Relaxed structures: In2PbBr6

In In2PbBr6, one In atom in 8 (site 1 of 2) was replaced by Zn or Hg. All runs used one cell of 36 atoms, in which the atoms and the lattice relaxed.

In2PbBr6 (R3), relaxed in HSE12:
{"group": "R3", "cell": {"a": 7.703, "c": 18.86}, "sites": [["Br", "9b", 0.0309, 0.4341, 0.5583], ["Br", "9b", 0.0744, 0.721, 0.3904], ["In", "3a", 0, 0, 0.5095], ["In", "3a", 0, 0, 0.7991], ["Pb", "3a", 0, 0, 0.9994]]}

In2PbBr6 (R3), relaxed in HSE06:
{"group": "R3", "cell": {"a": 7.719, "c": 18.946}, "sites": [["Br", "9b", 0.0312, 0.4328, 0.5583], ["Br", "9b", 0.0732, 0.7191, 0.3907], ["In", "3a", 0, 0, 0.5085], ["In", "3a", 0, 0, 0.7995], ["Pb", "3a", 0, 0, 0.9991]]}

Zn substituting for In (site 1 of 2) in In2PbBr6 (R3), 1 in 8, spin-polarized, relaxed in r2SCAN:
{"group": "R3", "cell": {"a": 14.899, "c": 18.776}, "sites": [["Br", "9b", 0.0088, 0.298, 0.4411], ["Br", "9b", 0.0089, 0.7915, 0.4403], ["Br", "9b", 0.0361, 0.6675, 0.6098], ["Br", "9b", 0.0363, 0.8794, 0.1133], ["Br", "9b", 0.0397, 0.1718, 0.6081], ["Br", "9b", 0.1327, 0.4633, 0.6102], ["Br", "9b", 0.159, 0.0305, 0.2762], ["Br", "9b", 0.1736, 0.1312, 0.7748], ["In", "3a", 0, 0, 0.4795], ["In", "9b", 0.1674, 0.831, 0.5311], ["In", "9b", 0.1735, 0.8259, 0.831], ["Pb", "3a", 0, 0, 0.0057], ["Pb", "9b", 0.1644, 0.3339, 0.3296], ["Zn", "3a", 0, 0, 0.2018]]}

Zn substituting for In (site 1 of 2) in In2PbBr6 (R3), 1 in 8, spin-polarized, relaxed in PBEsol:
{"group": "R3", "cell": {"a": 14.665, "c": 18.627}, "sites": [["Br", "9b", 0.0003, 0.7021, 0.9443], ["Br", "9b", 0.0067, 0.7916, 0.4402], ["Br", "9b", 0.0077, 0.2988, 0.4407], ["Br", "9b", 0.0361, 0.8781, 0.1131], ["Br", "9b", 0.0378, 0.1707, 0.6091], ["Br", "9b", 0.1329, 0.4652, 0.6104], ["Br", "9b", 0.1592, 0.0297, 0.2764], ["Br", "9b", 0.1722, 0.1333, 0.7744], ["In", "3a", 0, 0, 0.4833], ["In", "9b", 0.167, 0.8307, 0.5306], ["In", "9b", 0.1725, 0.3451, 0.8304], ["Pb", "3a", 0, 0, 0.0046], ["Pb", "9b", 0.0011, 0.4987, 0.9954], ["Zn", "3a", 0, 0, 0.1999]]}

Zn substituting for In (site 1 of 2) in In2PbBr6 (R3), 1 in 8, spin-polarized, relaxed in HSE06:
{"group": "R3", "cell": {"a": 15.128, "c": 19.201}, "sites": [["Br", "9b", 0.0146, 0.306, 0.4408], ["Br", "9b", 0.0146, 0.7986, 0.4398], ["Br", "9b", 0.0274, 0.8758, 0.1131], ["Br", "9b", 0.0335, 0.6711, 0.6066], ["Br", "9b", 0.0389, 0.1777, 0.6052], ["Br", "9b", 0.1395, 0.466, 0.6069], ["Br", "9b", 0.1552, 0.0232, 0.2739], ["Br", "9b", 0.1783, 0.1382, 0.7748], ["In", "3a", 0, 0, 0.4874], ["In", "9b", 0.1675, 0.83, 0.5301], ["In", "9b", 0.1726, 0.3475, 0.8373], ["Pb", "3a", 0, 0, 0.0094], ["Pb", "9b", 0.1648, 0.3344, 0.3331], ["Zn", "3a", 0, 0, 0.2014]]}

Hg substituting for In (site 1 of 2) in In2PbBr6 (R3), 1 in 8, spin-polarized, relaxed in r2SCAN:
{"group": "R3", "cell": {"a": 14.989, "c": 18.991}, "sites": [["Br", "9b", 0.0004, 0.6976, 0.9402], ["Br", "9b", 0.0104, 0.3002, 0.4435], ["Br", "9b", 0.0126, 0.7941, 0.4386], ["Br", "9b", 0.0284, 0.8685, 0.1056], ["Br", "9b", 0.043, 0.1712, 0.6078], ["Br", "9b", 0.1349, 0.4606, 0.6117], ["Br", "9b", 0.171, 0.0264, 0.2775], ["Br", "9b", 0.1716, 0.1296, 0.7781], ["Hg", "3a", 0, 0, 0.2035], ["In", "3a", 0, 0, 0.4818], ["In", "9b", 0.1658, 0.8298, 0.5317], ["In", "9b", 0.169, 0.3417, 0.8311], ["Pb", "3a", 0, 0, 0.0047], ["Pb", "9b", 0.1667, 0.3407, 0.3319]]}

Hg substituting for In (site 1 of 2) in In2PbBr6 (R3), 1 in 8, spin-polarized, relaxed in PBEsol:
{"group": "R3", "cell": {"a": 14.754, "c": 18.902}, "sites": [["Br", "9b", 0.0008, 0.6976, 0.9417], ["Br", "9b", 0.0099, 0.3021, 0.4426], ["Br", "9b", 0.0105, 0.7939, 0.4389], ["Br", "9b", 0.0265, 0.8661, 0.105], ["Br", "9b", 0.0406, 0.1697, 0.6076], ["Br", "9b", 0.1351, 0.4623, 0.6118], ["Br", "9b", 0.1696, 0.1317, 0.7781], ["Br", "9b", 0.1703, 0.0242, 0.2776], ["Hg", "3a", 0, 0, 0.2014], ["In", "3a", 0, 0, 0.484], ["In", "9b", 0.1658, 0.8297, 0.5309], ["In", "9b", 0.1678, 0.3397, 0.8323], ["Pb", "3a", 0, 0, 0.0037], ["Pb", "9b", 0.168, 0.3406, 0.3317]]}

Hg substituting for In (site 1 of 2) in In2PbBr6 (R3), 1 in 8, spin-polarized, relaxed in HSE06:
{"group": "R3", "cell": {"a": 15.225, "c": 19.521}, "sites": [["Br", "9b", 0.0161, 0.8643, 0.1064], ["Br", "9b", 0.018, 0.3117, 0.4421], ["Br", "9b", 0.0186, 0.8012, 0.439], ["Br", "9b", 0.03, 0.6727, 0.6048], ["Br", "9b", 0.0393, 0.1773, 0.6029], ["Br", "9b", 0.1422, 0.4648, 0.607], ["Br", "9b", 0.1649, 0.0153, 0.275], ["Br", "9b", 0.1762, 0.1388, 0.7783], ["Hg", "3a", 0, 0, 0.2045], ["In", "3a", 0, 0, 0.489], ["In", "9b", 0.1669, 0.8294, 0.5299], ["In", "9b", 0.1685, 0.3397, 0.839], ["Pb", "3a", 0, 0, 0.01], ["Pb", "9b", 0.1681, 0.3407, 0.3353]]}
